Relaxed structures: Fe4CoNi15

The amount of Al in Fe4CoNi15 was varied, by putting it in place of one Fe atom (site 1 of 2) in cells of 40 and 20 atoms. In each cell the atoms and the lattice relaxed.

Fe4CoNi15 (P4/mmm), spin-polarized, relaxed in HSE06:
{"group": "P4/mmm", "cell": {"a": 3.54, "c": 17.926}, "sites": [["Co", "1a", 0, 0, 0], ["Fe", "2g", 0, 0, 0.2003], ["Fe", "2g", 0, 0, 0.4001], ["Ni", "1c", 0.5, 0.5, 0], ["Ni", "2e", 0, 0.5, 0.5], ["Ni", "2h", 0.5, 0.5, 0.2021], ["Ni", "2h", 0.5, 0.5, 0.4006], ["Ni", "4i", 0, 0.5, 0.1024], ["Ni", "4i", 0, 0.5, 0.301]]}

Al substituting for Fe (site 1 of 2) in Fe4CoNi15 (P4/mmm), 12.5% Al, spin-polarized, relaxed in r2SCAN:
{"group": "I4mm", "cell": {"a": 4.952, "c": 35.279}, "sites": [["Al", "2a", 0, 0, 0.0999], ["Co", "2a", 0, 0, 0.5003], ["Co", "2a", 0, 0, 0.9999], ["Fe", "2a", 0, 0, 0.2001], ["Fe", "2a", 0, 0, 0.3], ["Fe", "2a", 0, 0, 0.4001], ["Fe", "2a", 0, 0, 0.5999], ["Fe", "2a", 0, 0, 0.6998], ["Fe", "2a", 0, 0, 0.8001], ["Fe", "2a", 0, 0, 0.9002], ["Ni", "4b", 0, 0.5, 0.0998], ["Ni", "4b", 0, 0.5, 0.2002], ["Ni", "4b", 0, 0.5, 0.3001], ["Ni", "4b", 0, 0.5, 0.4001], ["Ni", "4b", 0, 0.5, 0.4998], ["Ni", "8c", 0.2491, 0.2491, 0.6503], ["Ni", "8c", 0.2491, 0.2491, 0.5495], ["Ni", "8c", 0.2498, 0.2498, 0.4499], ["Ni", "8c", 0.2498, 0.2498, 0.7501], ["Ni", "8c", 0.25, 0.25, 0.8501]]}

Al substituting for Fe (site 1 of 2) in Fe4CoNi15 (P4/mmm), 12.5% Al, spin-polarized, relaxed in PBEsol:
{"group": "I4mm", "cell": {"a": 4.936, "c": 34.833}, "sites": [["Al", "2a", 0, 0, 0.0997], ["Co", "2a", 0, 0, 0.5], ["Co", "2a", 0, 0, 0], ["Fe", "2a", 0, 0, 0.2], ["Fe", "2a", 0, 0, 0.3001], ["Fe", "2a", 0, 0, 0.4003], ["Fe", "2a", 0, 0, 0.5997], ["Fe", "2a", 0, 0, 0.6999], ["Fe", "2a", 0, 0, 0.8001], ["Fe", "2a", 0, 0, 0.9002], ["Ni", "4b", 0, 0.5, 0.0997], ["Ni", "4b", 0, 0.5, 0.2002], ["Ni", "4b", 0, 0.5, 0.3002], ["Ni", "4b", 0, 0.5, 0.4002], ["Ni", "4b", 0, 0.5, 0.4997], ["Ni", "8c", 0.2482, 0.2482, 0.5489], ["Ni", "8c", 0.2483, 0.2483, 0.6504], ["Ni", "8c", 0.2499, 0.2499, 0.9502], ["Ni", "8c", 0.25, 0.25, 0.2502], ["Ni", "8c", 0.25, 0.25, 0.3502]]}

Al substituting for Fe (site 1 of 2) in Fe4CoNi15 (P4/mmm), 25% Al, spin-polarized, relaxed in r2SCAN:
20
Lattice="3.5096 0 0 0 3.5096 0 0 0 17.5732" pbc="T T T"
Co 0 0 0.007
Ni 1.755 0 1.723
Ni 0 1.755 1.723
Al 0 0 3.511
Ni 1.755 1.755 3.506
Ni 1.755 0 5.295
Ni 0 1.755 5.295
Fe 0 0 7.026
Ni 1.755 1.755 7.039
Ni 1.755 0 8.792
Ni 0 1.755 8.792
Fe 0 0 10.545
Ni 1.755 1.755 10.548
Ni 1.755 0 12.305
Ni 0 1.755 12.305
Fe 0 0 14.064
Ni 1.755 1.755 14.064
Ni 1.755 0 15.814
Ni 0 1.755 15.814
Ni 1.755 1.755 17.562

Al substituting for Fe (site 1 of 2) in Fe4CoNi15 (P4/mmm), 25% Al, spin-polarized, relaxed in PBEsol:
20
Lattice="3.4886 0 0 0 3.4886 0 0 0 17.4724" pbc="T T T"
Ni 1.744 0 1.687
Ni 0 1.744 1.687
Al 0 0 3.488
Ni 1.744 1.744 3.483
Ni 1.744 0 5.281
Ni 0 1.744 5.281
Fe 0 0 6.991
Ni 1.744 1.744 7.01
Ni 1.744 0 8.751
Ni 0 1.744 8.751
Fe 0 0 10.488
Ni 1.744 1.744 10.493
Ni 1.744 0 12.237
Ni 0 1.744 12.237
Fe 0 0 13.983
Ni 1.744 1.744 13.983
Ni 1.744 0 15.725
Ni 0 1.744 15.725
Ni 1.744 1.744 17.447
Co 0 0 17.469

Al substituting for Fe (site 1 of 2) in Fe4CoNi15 (P4/mmm), 25% Al, spin-polarized, relaxed in HSE06:
20
Lattice="3.5344 0 0 0 3.5344 0 0 0 17.9326" pbc="T T T"
Co 0 0 0.011
Ni 1.767 0 1.816
Ni 0 1.767 1.816
Al 0 0 3.6
Ni 1.767 1.767 3.616
Ni 1.767 0 5.411
Ni 0 1.767 5.411
Fe 0 0 7.165
Ni 1.767 1.767 7.192
Ni 1.767 0 8.968
Ni 0 1.767 8.968
Fe 0 0 10.754
Ni 1.767 1.767 10.751
Ni 1.767 0 12.536
Ni 0 1.767 12.536
Fe 0 0 14.337
Ni 1.767 1.767 14.312
Ni 1.767 0 16.1
Ni 0 1.767 16.1
Ni 1.767 1.767 17.928
